Relaxed structures: TaNi5

One point defect at a time was put into TaNi5: Ni vacancy (16-fold site); Ni-on-Ta antisite. The perfect cell has 24 atoms. Its lattice was held, and the atoms relaxed.

A neutral Ni vacancy (16-fold site) in TaNi5 (F-43m), 24-atom cell, relaxed in PBEsol:
{"group": "P-43m", "cell": {"a": 6.501}, "sites": [["Ni", "3c", 0, 0.5, 0.5], ["Ni", "4e", 0.3742, 0.3742, 0.3742], ["Ni", "12i", 0.1254, 0.1254, 0.3744], ["Ta", "4e", 0.2519, 0.2519, 0.7481]]}

A neutral Ni vacancy (16-fold site) in TaNi5 (F-43m), 24-atom cell, relaxed in r2SCAN:
{"group": "P-43m", "cell": {"a": 6.517}, "sites": [["Ni", "3c", 0, 0.5, 0.5], ["Ni", "4e", 0.3741, 0.3741, 0.3741], ["Ni", "12i", 0.1254, 0.1254, 0.3742], ["Ta", "4e", 0.2521, 0.2521, 0.7479]]}

A neutral Ni-on-Ta antisite in TaNi5 (F-43m), 24-atom cell, spin-polarized, relaxed in PBEsol:
{"group": "P-43m", "cell": {"a": 6.501}, "sites": [["Ni", "1a", 0, 0, 0], ["Ni", "4e", 0.2532, 0.2532, 0.2532], ["Ni", "4e", 0.375, 0.375, 0.625], ["Ni", "12i", 0.124, 0.124, 0.6253], ["Ta", "3c", 0, 0.5, 0.5]]}

A neutral Ni-on-Ta antisite in TaNi5 (F-43m), 24-atom cell, spin-polarized, relaxed in r2SCAN (doubtful):
{"group": "P-43m", "cell": {"a": 6.517}, "sites": [["Ni", "1a", 0, 0, 0], ["Ni", "4e", 0.2542, 0.2542, 0.2542], ["Ni", "4e", 0.3752, 0.3752, 0.6248], ["Ni", "12i", 0.1238, 0.1238, 0.6254], ["Ta", "3c", 0, 0.5, 0.5]]}
